Relaxed structures: Ge5Te6

In Ge5Te6, one Ge atom in 15 (site 1 of 3) was replaced by Si or Sb. All runs used one cell of 33 atoms, in which the atoms and the lattice relaxed.

Ge5Te6 (C2/m), relaxed in HSE06:
{"group": "C2/m", "cell": {"a": 7.133, "b": 12.544, "c": 7.098, "beta": 109.35}, "sites": [["Ge", "2a", 0, 0, 0], ["Ge", "4g", 0, 0.3141, 0], ["Ge", "4h", 0, 0.1553, 0.5], ["Te", "4i", 0.2495, 0, 0.7514], ["Te", "8j", 0.2471, 0.3345, 0.7472]]}

Sb substituting for Ge (site 1 of 3) in Ge5Te6 (C2/m), 1 in 15, relaxed in r2SCAN:
{"group": "C2/m", "cell": {"a": 13.782, "b": 12.675, "c": 11.713, "beta": 114.99}, "sites": [["Ge", "4g", 0, 0.322, 0], ["Ge", "4h", 0, 0.3498, 0.5], ["Ge", "4i", 0.1715, 0.5, 0.3358], ["Ge", "8j", 0.1629, 0.1563, 0.8287], ["Ge", "8j", 0.1657, 0.1888, 0.3313], ["Sb", "2a", 0, 0, 0], ["Te", "4i", 0.0003, 0, 0.7414], ["Te", "4i", 0.165, 0.5, 0.5828], ["Te", "4i", 0.1667, 0.5, 0.0852], ["Te", "8j", 0.0024, 0.3327, 0.7506], ["Te", "8j", 0.1678, 0.1648, 0.5835], ["Te", "8j", 0.1709, 0.1707, 0.0853]]}

Sb substituting for Ge (site 1 of 3) in Ge5Te6 (C2/m), 1 in 15, relaxed in PBEsol:
{"group": "C2/m", "cell": {"a": 13.531, "b": 12.452, "c": 11.603, "beta": 115.42}, "sites": [["Ge", "4g", 0, 0.321, 0], ["Ge", "4h", 0, 0.3423, 0.5], ["Ge", "4i", 0.1678, 0.5, 0.3345], ["Ge", "8j", 0.163, 0.1577, 0.8293], ["Ge", "8j", 0.1679, 0.1855, 0.3329], ["Sb", "2a", 0, 0, 0], ["Te", "4i", 0.0058, 0, 0.2629], ["Te", "4i", 0.1643, 0.5, 0.0824], ["Te", "4i", 0.1691, 0.5, 0.5853], ["Te", "8j", 0.0042, 0.3357, 0.7521], ["Te", "8j", 0.162, 0.1636, 0.5798], ["Te", "8j", 0.1758, 0.1689, 0.0873]]}

Sb substituting for Ge (site 1 of 3) in Ge5Te6 (C2/m), 1 in 15, relaxed in HSE06:
{"group": "C2/m", "cell": {"a": 13.733, "b": 12.634, "c": 11.637, "beta": 114.83}, "sites": [["Ge", "4g", 0, 0.3193, 0], ["Ge", "4h", 0, 0.3502, 0.5], ["Ge", "4i", 0.1707, 0.5, 0.3365], ["Ge", "8j", 0.1634, 0.1542, 0.8289], ["Ge", "8j", 0.1663, 0.1896, 0.3321], ["Sb", "2a", 0, 0, 0], ["Te", "4i", 0.0005, 0, 0.2592], ["Te", "4i", 0.1655, 0.5, 0.5846], ["Te", "4i", 0.167, 0.5, 0.0863], ["Te", "8j", 0.002, 0.3332, 0.7503], ["Te", "8j", 0.1671, 0.1646, 0.5825], ["Te", "8j", 0.1712, 0.1699, 0.0849]]}
